Relaxed structures: Bi2Sb2Se3Te3

In Bi2Sb2Se3Te3, one Te atom in 12 (site 2 of 3) was replaced by As or Br. All runs used one cell of 40 atoms, in which the atoms and the lattice relaxed.

Bi2Sb2Se3Te3 (R3m), relaxed in r2SCAN+D3(BJ):
{"group": "R3m", "cell": {"a": 4.209, "c": 60.335}, "sites": [["Bi", "3a", 0, 0, 0.3046], ["Bi", "3a", 0, 0, 0.8007], ["Sb", "3a", 0, 0, 0.195], ["Sb", "3a", 0, 0, 0.6987], ["Se", "3a", 0, 0, 0.0021], ["Se", "3a", 0, 0, 0.1087], ["Se", "3a", 0, 0, 0.4984], ["Te", "3a", 0, 0, 0.3937], ["Te", "3a", 0, 0, 0.608], ["Te", "3a", 0, 0, 0.8901]]}

As substituting for Te (site 2 of 3) in Bi2Sb2Se3Te3 (R3m), 1 in 12, relaxed in r2SCAN+D3(BJ):
{"group": "R3m", "cell": {"a": 8.367, "c": 59.958}, "sites": [["As", "3a", 0, 0, 0.8927], ["Bi", "3a", 0, 0, 0.2996], ["Bi", "3a", 0, 0, 0.8038], ["Bi", "9b", 0.1669, 0.3339, 0.6334], ["Bi", "9b", 0.1681, 0.3362, 0.1383], ["Sb", "3a", 0, 0, 0.1989], ["Sb", "3a", 0, 0, 0.6954], ["Sb", "9b", 0.1668, 0.3335, 0.0284], ["Sb", "9b", 0.175, 0.35, 0.5344], ["Se", "3a", 0, 0, 0.5009], ["Se", "3a", 0, 0, 0.6077], ["Se", "3a", 0, 0, 0.998], ["Se", "9b", 0.0017, 0.5008, 0.9979], ["Se", "9b", 0.0028, 0.5014, 0.6074], ["Se", "9b", 0.1667, 0.3334, 0.8357], ["Te", "3a", 0, 0, 0.1073], ["Te", "3a", 0, 0, 0.3906], ["Te", "9b", 0.0014, 0.5007, 0.1074], ["Te", "9b", 0.0029, 0.5015, 0.8948], ["Te", "9b", 0.1668, 0.3336, 0.724]]}

As substituting for Te (site 2 of 3) in Bi2Sb2Se3Te3 (R3m), 1 in 12, relaxed in rVV10:
{"group": "R3m", "cell": {"a": 8.565, "c": 59.643}, "sites": [["As", "3a", 0, 0, 0.8945], ["Bi", "3a", 0, 0, 0.2988], ["Bi", "3a", 0, 0, 0.8032], ["Bi", "9b", 0.1669, 0.3339, 0.6326], ["Bi", "9b", 0.1682, 0.3364, 0.1378], ["Sb", "3a", 0, 0, 0.1996], ["Sb", "3a", 0, 0, 0.6962], ["Sb", "9b", 0.1667, 0.3335, 0.0291], ["Sb", "9b", 0.175, 0.3499, 0.5354], ["Se", "3a", 0, 0, 0.5009], ["Se", "3a", 0, 0, 0.6064], ["Se", "3a", 0, 0, 0.9978], ["Se", "9b", 0.0019, 0.5009, 0.9977], ["Se", "9b", 0.0034, 0.5017, 0.6059], ["Se", "9b", 0.1667, 0.3334, 0.8355], ["Te", "3a", 0, 0, 0.1061], ["Te", "3a", 0, 0, 0.3919], ["Te", "9b", 0.0013, 0.5006, 0.1061], ["Te", "9b", 0.0028, 0.5014, 0.8961], ["Te", "9b", 0.1669, 0.3338, 0.7253]]}

Br substituting for Te (site 2 of 3) in Bi2Sb2Se3Te3 (R3m), 1 in 12, relaxed in r2SCAN+D3(BJ):
{"group": "R3m", "cell": {"a": 8.45, "c": 60.077}, "sites": [["Bi", "3a", 0, 0, 0.1943], ["Bi", "3a", 0, 0, 0.6998], ["Bi", "9b", 0.0004, 0.5002, 0.6995], ["Bi", "9b", 0.1681, 0.3362, 0.5292], ["Br", "3a", 0, 0, 0.1068], ["Sb", "3a", 0, 0, 0.3057], ["Sb", "3a", 0, 0, 0.8006], ["Sb", "9b", 0.0003, 0.5002, 0.3054], ["Sb", "9b", 0.1713, 0.3427, 0.1346], ["Se", "3a", 0, 0, 0.0019], ["Se", "3a", 0, 0, 0.3913], ["Se", "3a", 0, 0, 0.4942], ["Se", "9b", 0.0004, 0.5002, 0.0019], ["Se", "9b", 0.0015, 0.5008, 0.4976], ["Se", "9b", 0.1668, 0.3335, 0.7248], ["Te", "3a", 0, 0, 0.6103], ["Te", "3a", 0, 0, 0.892], ["Te", "9b", 0.0017, 0.5008, 0.1058], ["Te", "9b", 0.003, 0.5015, 0.8918], ["Te", "9b", 0.1668, 0.3336, 0.9437]]}

Br substituting for Te (site 2 of 3) in Bi2Sb2Se3Te3 (R3m), 1 in 12, relaxed in rVV10:
{"group": "R3m", "cell": {"a": 8.635, "c": 59.562}, "sites": [["Bi", "3a", 0, 0, 0.2994], ["Bi", "3a", 0, 0, 0.8049], ["Bi", "9b", 0.0032, 0.5016, 0.8033], ["Bi", "9b", 0.167, 0.334, 0.633], ["Br", "3a", 0, 0, 0.8942], ["Sb", "3a", 0, 0, 0.2006], ["Sb", "3a", 0, 0, 0.6952], ["Sb", "9b", 0.0093, 0.5047, 0.1995], ["Sb", "9b", 0.167, 0.334, 0.0289], ["Se", "3a", 0, 0, 0.5056], ["Se", "3a", 0, 0, 0.6071], ["Se", "3a", 0, 0, 0.9981], ["Se", "9b", 0.0004, 0.5002, 0.6069], ["Se", "9b", 0.1668, 0.3335, 0.3314], ["Se", "9b", 0.1668, 0.3337, 0.8356], ["Te", "3a", 0, 0, 0.1062], ["Te", "3a", 0, 0, 0.3914], ["Te", "9b", 0.0006, 0.5003, 0.3914], ["Te", "9b", 0.1674, 0.3349, 0.2292], ["Te", "9b", 0.1677, 0.3354, 0.44]]}
